Crystal record: TiCoRhSi (Cmmm)

TiCoRhSi was modelled from TiRh2Si (I4/mmm) by making a 2 + 2 superlattice of Rh and Co (110) planes (on the ordered crystal's own axes).

How was it computed?
PBEsol: plane-wave DFT (Quantum ESPRESSO), gave the structure
PET-OMat-S: machine-learned potential, relaxed for itself

Computing times, on virtual CPUs of a shared Intel Xeon server
Method | k-points | One run
PBEsol (Quantum ESPRESSO) | 8×8×3 | 4.9 min on 16 CPUs
r2SCAN (VASP) | 8×8×3 | not given
PET-OMat-S | n/a | under 1 s on 1 CPU
One run is the wall time to compute the 16-atom cell from scratch, at fixed geometry with those k-points, plus any analysis of its bands, orbitals and charges, which differs between methods.

The properties listed below are for a state with no moment on Co. The density of states is a broadened average over interpolated bands, and can be 20% or more from the value at the Fermi level itself.

What does the calculation predict?
Formation energy (eV/atom): PBEsol gives −0.793, PET-OMat-S gives −0.740
Volume per atom (Å³): PBEsol gives 12.43, PET-OMat-S gives 12.86
Density of states within 0.4 eV of E_F (states/eV per atom): PBEsol gives 0.65

It has no band gap in PBEsol, and the states at the Fermi level are mainly Co d and Ti d.

What is known of its stability?
At 0 K, PET-OMat-S finds it unstable, with imaginary vibration at the zone centre (down to 60i cm⁻¹).

Where are the atoms?
The crystal is orthorhombic (Cmmm). Its primitive cell in fractional coordinates:
a, b, c = 4.315, 4.315, 10.901 Å; α, β, γ = 90°, 90°, 101.56°
Si 0.5 0.5 0.0108
Si 0.5 0.5 0.4892
Si 0 0 0.25
Si 0 0 0.75
Ti 0 0 0.0136
Ti 0 0 0.4864
Ti 0.5 0.5 0.25
Ti 0.5 0.5 0.75
Co 0 0.5 0.1304
Co 0.5 0 0.3696
Co 0.5 0 0.1304
Co 0 0.5 0.3696
Rh 0 0.5 0.6195
Rh 0.5 0 0.8805
Rh 0.5 0 0.6195
Rh 0 0.5 0.8805